Crystal record: NbRuRhGa (P4mm)

This crystal was modelled from NbRuRhAl (P4mm; itself made from RuAl by substitution) by replacing Al by Ga.

We optimised the atoms and lattice with plane-wave r2SCAN in our DFT code, keeping the symmetry. For comparison we relaxed it with PBEsol (our DFT code).

Computing times, on virtual CPUs of a shared Intel Xeon (Granite Rapids) server
Method | k-points | One run
r2SCAN (our DFT code) | 14×14×6 | 1.9 min on 1 CPU
r2SCAN (VASP) | 14×14×6 | not given
PBEsol (our DFT code) | 14×14×6 | 84 s on 1 CPU
r2SCAN+D3(BJ) (our DFT code) | 14×14×6 | 1.9 min on 2 CPUs
One run is the wall time to compute the 4-atom cell from scratch, at fixed geometry with those k-points, plus any analysis of its bands, orbitals and charges, which differs between methods.

The plasma energy is the unscreened one, from the bands' slopes on the Fermi surface, which was sampled on a fine grid of its own, and not on the k-mesh. It is not the plasmon's energy, which is shifted by transitions between bands. Among metals that have been measured, Drude fits to optical data mostly come within 10% of such values for simple and noble metals. They are up to about 40% lower for transition metals and their compounds, and lower still for strongly correlated ones. The mean over directions is a root mean square. The product ρλ of resistivity and mean free path follows from the Fermi surface alone, which was sampled on a fine grid of its own, and not on the k-mesh. It assumes one mean free path λ for all electrons, and gives neither ρ nor λ by itself. The smaller it is, the less resistivity a thin film's or wire's surfaces add. As a guide to real films it is rough: among metals that have been measured, fits to resistivity against thickness match it for some, and are larger for most, at times tenfold. The mean over directions is a harmonic one.

The crystal is tetragonal (P4mm). Its primitive cell in fractional coordinates:
a, b, c = 3.018, 3.018, 6.436 Å; α, β, γ = 90°, 90°, 90°
Ga 0 0 0.9982
Nb 0 0 0.5105
Ru 0.5 0.5 0.7632
Rh 0.5 0.5 0.2281

Property | r2SCAN | PBEsol
Formation energy (eV/atom) | −0.499 | −0.460
Volume per atom (Å³) | 14.66 | 14.44
Drude plasma energy (mean over directions), in eV | 4.73 | 4.77
Resistivity times mean free path, ρλ (mean over directions), in 10⁻¹⁶ Ω m² | 11.1 | 10.6

It has no band gap in r2SCAN, and the states at the Fermi level are mainly Nb d, Ru d and Rh d.

At 0 K, PBEsol finds an imaginary vibration in a supercell of 72 atoms, which may only come from too few k-points.